Relaxed structures: C2HgN2Se2

A uniaxial stress strained C2HgN2Se2 along [010]. Positive strain is tensile. Indices refer to the conventional cell of the ordered crystal (P21/c). The atoms and the rest of the lattice relaxed, so that the only stress is the imposed one.

C2HgN2Se2 (P21/c), relaxed in HSE06+D3 (VASP):
{"group": "P2_1/c", "cell": {"a": 6.115, "b": 4.318, "c": 12.0, "beta": 92.17}, "sites": [["C", "4e", 0.4478, 0.7282, 0.1243], ["Hg", "2a", 0, 0, 0], ["N", "4e", 0.3664, 0.2373, 0.8875], ["Se", "4e", 0.1603, 0.6635, 0.1512]]}

C2HgN2Se2 (P21/c), relaxed in rVV10 (our DFT code):
{"group": "P2_1/c", "cell": {"a": 6.158, "b": 4.269, "c": 11.473, "beta": 91.71}, "sites": [["C", "4e", 0.4512, 0.7088, 0.1301], ["Hg", "2a", 0, 0, 0], ["N", "4e", 0.3618, 0.2447, 0.3808], ["Se", "4e", 0.1614, 0.6374, 0.1578]]}

C2HgN2Se2 (P21/c), -1% uniaxial strain along [010], relaxed in HSE06+D3 (VASP):
{"group": "P2_1/c", "cell": {"a": 6.11, "b": 4.275, "c": 12.076, "beta": 92.19}, "sites": [["C", "4e", 0.448, 0.727, 0.1243], ["Hg", "2a", 0, 0, 0], ["N", "4e", 0.366, 0.2385, 0.8875], ["Se", "4e", 0.1603, 0.6626, 0.1512]]}

C2HgN2Se2 (P21/c), -1% uniaxial strain along [010], relaxed in rVV10 (our DFT code):
{"group": "P2_1/c", "cell": {"a": 6.155, "b": 4.226, "c": 11.558, "beta": 91.69}, "sites": [["C", "4e", 0.4515, 0.7083, 0.1299], ["Hg", "2a", 0, 0, 0], ["N", "4e", 0.3615, 0.2442, 0.3811], ["Se", "4e", 0.1615, 0.6372, 0.1578]]}

C2HgN2Se2 (P21/c), -1% uniaxial strain along [010], relaxed in r2SCAN+D3(BJ) (our DFT code):
{"group": "P2_1/c", "cell": {"a": 6.116, "b": 4.181, "c": 11.596, "beta": 91.94}, "sites": [["C", "4e", 0.4501, 0.7189, 0.1259], ["Hg", "2a", 0, 0, 0], ["N", "4e", 0.3638, 0.2452, 0.8864], ["Se", "4e", 0.1639, 0.6485, 0.1549]]}

C2HgN2Se2 (P21/c), -2% uniaxial strain along [010], relaxed in HSE06+D3 (VASP):
{"group": "P2_1/c", "cell": {"a": 6.109, "b": 4.232, "c": 12.135, "beta": 92.15}, "sites": [["C", "4e", 0.4482, 0.7262, 0.1241], ["Hg", "2a", 0, 0, 0], ["N", "4e", 0.3658, 0.2392, 0.8878], ["Se", "4e", 0.1605, 0.6618, 0.1512]]}

C2HgN2Se2 (P21/c), -2% uniaxial strain along [010], relaxed in rVV10 (our DFT code):
{"group": "P2_1/c", "cell": {"a": 6.157, "b": 4.183, "c": 11.631, "beta": 91.61}, "sites": [["C", "4e", 0.4515, 0.7087, 0.1297], ["Hg", "2a", 0, 0, 0], ["N", "4e", 0.3616, 0.245, 0.3815], ["Se", "4e", 0.1618, 0.6371, 0.1578]]}

C2HgN2Se2 (P21/c), -2% uniaxial strain along [010], relaxed in r2SCAN+D3(BJ) (our DFT code):
{"group": "P2_1/c", "cell": {"a": 6.115, "b": 4.139, "c": 11.673, "beta": 91.92}, "sites": [["C", "4e", 0.4503, 0.7186, 0.1257], ["Hg", "2a", 0, 0, 0], ["N", "4e", 0.3635, 0.2455, 0.8867], ["Se", "4e", 0.1641, 0.6483, 0.1549]]}

C2HgN2Se2 (P21/c), -3% uniaxial strain along [010], relaxed in HSE06+D3 (VASP):
{"group": "P2_1/c", "cell": {"a": 6.107, "b": 4.188, "c": 12.206, "beta": 92.16}, "sites": [["C", "4e", 0.4483, 0.7253, 0.124], ["Hg", "2a", 0, 0, 0], ["N", "4e", 0.3657, 0.2402, 0.8881], ["Se", "4e", 0.1606, 0.6614, 0.1512]]}

C2HgN2Se2 (P21/c), -3% uniaxial strain along [010], relaxed in rVV10 (our DFT code):
{"group": "P2_1/c", "cell": {"a": 6.16, "b": 4.141, "c": 11.698, "beta": 91.56}, "sites": [["C", "4e", 0.4516, 0.7093, 0.1294], ["Hg", "2a", 0, 0, 0], ["N", "4e", 0.3617, 0.2461, 0.382], ["Se", "4e", 0.1621, 0.6374, 0.158]]}

C2HgN2Se2 (P21/c), -3% uniaxial strain along [010], relaxed in r2SCAN+D3(BJ) (our DFT code):
{"group": "P2_1/c", "cell": {"a": 6.113, "b": 4.097, "c": 11.748, "beta": 91.91}, "sites": [["C", "4e", 0.4506, 0.7184, 0.1256], ["Hg", "2a", 0, 0, 0], ["N", "4e", 0.3633, 0.2457, 0.887], ["Se", "4e", 0.1643, 0.6483, 0.1549]]}

C2HgN2Se2 (P21/c), -3% uniaxial strain along [010], other dimensions held, relaxed in HSE06+D3 (VASP):
{"group": "P2_1/c", "cell": {"a": 6.114, "b": 4.188, "c": 12.003, "beta": 92.16}, "sites": [["C", "4e", 0.4487, 0.7241, 0.1246], ["Hg", "2a", 0, 0, 0], ["N", "4e", 0.3656, 0.2406, 0.8877], ["Se", "4e", 0.1617, 0.6583, 0.1525]]}

C2HgN2Se2 (P21/c), -3% uniaxial strain along [010], other dimensions held, relaxed in rVV10 (our DFT code):
{"group": "P2_1/c", "cell": {"a": 6.158, "b": 4.141, "c": 11.473, "beta": 91.7}, "sites": [["C", "4e", 0.4519, 0.7064, 0.1297], ["Hg", "2a", 0, 0, 0], ["N", "4e", 0.3614, 0.2429, 0.3824], ["Se", "4e", 0.1632, 0.6337, 0.1596]]}

C2HgN2Se2 (P21/c), -3% uniaxial strain along [010], other dimensions held, relaxed in r2SCAN+D3(BJ) (our DFT code):
{"group": "P2_1/c", "cell": {"a": 6.119, "b": 4.097, "c": 11.517, "beta": 91.95}, "sites": [["C", "4e", 0.4506, 0.716, 0.1262], ["Hg", "2a", 0, 0, 0], ["N", "4e", 0.3636, 0.248, 0.8869], ["Se", "4e", 0.1651, 0.6447, 0.1567]]}
